Relaxed structures: NbW4Mo

In NbW4Mo, a fraction x of the Nb atoms was replaced by Ta. Every composition used one cell of 12 atoms with 2 of these sites, and the atoms and the lattice relaxed.

NbW4Mo (P-1), relaxed in r2SCAN (our DFT code):
{"group": "P-1", "cell": {"a": 4.503, "b": 5.281, "c": 5.282, "alpha": 62.88, "beta": 64.81, "gamma": 64.77}, "sites": [["Mo", "1g", 0, 0.5, 0.5], ["Nb", "1a", 0, 0, 0], ["W", "2i", 0.3314, 0.0019, 0.3354], ["W", "2i", 0.3352, 0.4978, 0.8317]]}

NbW4Mo (P-1), relaxed in PBEsol (our DFT code):
{"group": "P-1", "cell": {"a": 4.48, "b": 5.251, "c": 5.251, "alpha": 95.33, "beta": 115.19, "gamma": 115.24}, "sites": [["Mo", "1h", 0.5, 0.5, 0.5], ["Nb", "1a", 0, 0, 0], ["W", "2i", 0.1668, 0.5018, 0.8318], ["W", "2i", 0.3333, 0.0017, 0.6649]]}

NbW4Mo (P-1), relaxed in BEEF-vdW (VASP):
{"group": "P-1", "cell": {"a": 4.528, "b": 5.309, "c": 5.31, "alpha": 62.88, "beta": 64.81, "gamma": 64.76}, "sites": [["Mo", "1g", 0, 0.5, 0.5], ["Nb", "1a", 0, 0, 0], ["W", "2i", 0.3315, 0.0019, 0.3351], ["W", "2i", 0.3351, 0.498, 0.8318]]}

NbW4Mo (P-1), relaxed in HSE06 (our DFT code):
{"group": "P-1", "cell": {"a": 4.491, "b": 5.264, "c": 5.269, "alpha": 62.89, "beta": 64.79, "gamma": 64.77}, "sites": [["Mo", "1g", 0, 0.5, 0.5], ["Nb", "1a", 0, 0, 0], ["W", "2i", 0.3311, 0.0026, 0.3353], ["W", "2i", 0.3356, 0.4975, 0.8313]]}

TaNbW8Mo2 (P-1), relaxed in PBEsol (our DFT code):
{"group": "P-1", "cell": {"a": 5.252, "b": 5.253, "c": 7.081, "alpha": 97.73, "beta": 97.65, "gamma": 95.33}, "sites": [["Mo", "2i", 0.2501, 0.2501, 0.7497], ["Nb", "1h", 0.5, 0.5, 0.5], ["Ta", "1a", 0, 0, 0], ["W", "2i", 0.0816, 0.7518, 0.5841], ["W", "2i", 0.1647, 0.503, 0.1667], ["W", "2i", 0.3352, 0.9985, 0.3337], ["W", "2i", 0.4197, 0.7486, 0.9166]]}

TaNbW8Mo2 (P-1), relaxed in BEEF-vdW (VASP):
{"group": "P-1", "cell": {"a": 5.31, "b": 5.313, "c": 7.158, "alpha": 97.74, "beta": 97.65, "gamma": 95.31}, "sites": [["Mo", "2i", 0.2501, 0.2501, 0.7496], ["Nb", "1h", 0.5, 0.5, 0.5], ["Ta", "1a", 0, 0, 0], ["W", "2i", 0.0814, 0.7519, 0.5843], ["W", "2i", 0.1645, 0.5032, 0.1668], ["W", "2i", 0.3354, 0.9984, 0.3337], ["W", "2i", 0.42, 0.7486, 0.9166]]}

TaNbW8Mo2 (P-1), relaxed in HSE06 (our DFT code):
{"group": "P-1", "cell": {"a": 5.267, "b": 5.27, "c": 7.096, "alpha": 97.74, "beta": 97.61, "gamma": 95.32}, "sites": [["Mo", "2i", 0.25, 0.2501, 0.7496], ["Nb", "1h", 0.5, 0.5, 0.5], ["Ta", "1a", 0, 0, 0], ["W", "2i", 0.0809, 0.7524, 0.5843], ["W", "2i", 0.1641, 0.5036, 0.167], ["W", "2i", 0.3361, 0.9981, 0.3337], ["W", "2i", 0.4207, 0.7482, 0.9166]]}

TaW4Mo (P-1), relaxed in r2SCAN (our DFT code):
{"group": "P-1", "cell": {"a": 4.504, "b": 5.278, "c": 5.283, "alpha": 62.87, "beta": 64.79, "gamma": 64.76}, "sites": [["Mo", "1g", 0, 0.5, 0.5], ["Ta", "1a", 0, 0, 0], ["W", "2i", 0.3307, 0.002, 0.3366], ["W", "2i", 0.3359, 0.4956, 0.8326]]}

TaW4Mo (P-1), relaxed in PBEsol (our DFT code):
{"group": "P-1", "cell": {"a": 4.48, "b": 5.251, "c": 5.255, "alpha": 95.31, "beta": 115.19, "gamma": 115.25}, "sites": [["Mo", "1h", 0.5, 0.5, 0.5], ["Ta", "1a", 0, 0, 0], ["W", "2i", 0.1682, 0.5038, 0.8325], ["W", "2i", 0.3328, 0.0018, 0.6637]]}

TaW4Mo (P-1), relaxed in BEEF-vdW (VASP):
{"group": "P-1", "cell": {"a": 4.531, "b": 5.308, "c": 5.315, "alpha": 62.88, "beta": 64.79, "gamma": 64.75}, "sites": [["Mo", "1g", 0, 0.5, 0.5], ["Ta", "1a", 0, 0, 0], ["W", "2i", 0.3308, 0.002, 0.3365], ["W", "2i", 0.3358, 0.4958, 0.8326]]}
